Relaxed structures: Mg3La

Films of Mg3La with (0001) faces were cut to different thicknesses. Each has the bulk's composition, and bare surfaces. The in-plane lattice was held at the bulk's, and all atoms relaxed.

Mg3La (P63/mmc), relaxed in r2SCAN (VASP):
{"group": "P6_3/mmc", "cell": {"a": 6.957, "c": 5.245}, "sites": [["La", "2c", "1/3", "2/3", 0.25], ["Mg", "6h", 0.1584, 0.3167, 0.75]]}

Mg3La (P63/mmc), relaxed in PBEsol (VASP):
{"group": "P6_3/mmc", "cell": {"a": 6.853, "c": 5.235}, "sites": [["La", "2c", "1/3", "2/3", 0.25], ["Mg", "6h", 0.1614, 0.3227, 0.75]]}

The (0001) surface of Mg3La (P63/mmc), 5.2 Å film, relaxed in r2SCAN (VASP):
8
Lattice="6.9566 0 0 -3.4783 6.0246 0 0 0 15.6181" pbc="T T F"
Mg 0 1.892 6.509
Mg -1.839 5.078 6.509
Mg 1.839 5.078 6.509
La 3.478 2.008 6.574
La 0 4.016 9.044
Mg 1.639 0.946 9.11
Mg 5.318 0.946 9.11
Mg 3.478 4.132 9.11

The (0001) surface of Mg3La (P63/mmc), 5.2 Å film, relaxed in PBEsol (VASP):
8
Lattice="6.8532 0 0 -3.4266 5.935 0 0 0 15.6181" pbc="T T F"
Mg 0 1.881 6.477
Mg -1.798 4.995 6.477
Mg 1.798 4.995 6.477
La 3.427 1.978 6.645
La 0 3.957 8.973
Mg 1.629 0.94 9.141
Mg 5.224 0.94 9.141
Mg 3.427 4.054 9.141

The (0001) surface of Mg3La (P63/mmc), 7.9 Å film, relaxed in r2SCAN (VASP):
12
Lattice="6.9566 0 0 -3.4783 6.0246 0 0 0 18.2362" pbc="T T F"
La 3.478 2.008 6.337
Mg 0 1.842 6.591
Mg -1.883 5.104 6.591
Mg 1.883 5.104 6.591
Mg 1.775 1.025 9.118
Mg 5.182 1.025 9.118
La 0 4.016 9.118
Mg 3.478 3.975 9.118
Mg 0 1.842 11.645
Mg -1.883 5.104 11.645
Mg 1.883 5.104 11.645
La 3.478 2.008 11.899

The (0001) surface of Mg3La (P63/mmc), 7.9 Å film, relaxed in PBEsol (VASP):
12
Lattice="6.8532 0 0 -3.4266 5.935 0 0 0 18.2362" pbc="T T F"
La 3.427 1.978 6.361
Mg 0 1.845 6.589
Mg -1.829 5.013 6.589
Mg 1.829 5.013 6.589
Mg 1.755 1.014 9.118
Mg 5.098 1.014 9.118
Mg 3.427 3.908 9.118
La 0 3.957 9.118
Mg 0 1.845 11.647
Mg -1.829 5.013 11.647
Mg 1.829 5.013 11.647
La 3.427 1.978 11.876

The (0001) surface of Mg3La (P63/mmc), 10.5 Å film, relaxed in r2SCAN (VASP):
16
Lattice="6.9566 0 0 -3.4783 6.0246 0 0 0 20.8543" pbc="T T F"
La 3.478 2.008 6.435
Mg 0 1.831 6.532
Mg -1.893 5.109 6.532
Mg 1.893 5.109 6.532
La 0 4.016 9.01
Mg 1.698 0.98 9.136
Mg 5.259 0.98 9.136
Mg 3.478 4.064 9.136
Mg 0 1.96 11.718
Mg -1.781 5.044 11.718
Mg 1.781 5.044 11.718
La 3.478 2.008 11.845
Mg 1.586 0.916 14.322
Mg 5.371 0.916 14.322
Mg 3.478 4.194 14.322
La 0 4.016 14.419

The (0001) surface of Mg3La (P63/mmc), 10.5 Å film, relaxed in PBEsol (VASP):
16
Lattice="6.8532 0 0 -3.4266 5.935 0 0 0 20.8543" pbc="T T F"
Mg 0 1.838 6.538
La 3.427 1.978 6.467
Mg -1.834 5.016 6.538
Mg 1.834 5.016 6.538
La 0 3.957 9.013
Mg 1.692 0.977 9.146
Mg 5.161 0.977 9.146
Mg 3.427 3.981 9.146
Mg 0 1.954 11.709
Mg -1.735 4.958 11.709
Mg 1.735 4.958 11.709
La 3.427 1.978 11.841
Mg 1.592 0.919 14.317
Mg 5.261 0.919 14.317
Mg 3.427 4.097 14.317
La 0 3.957 14.387
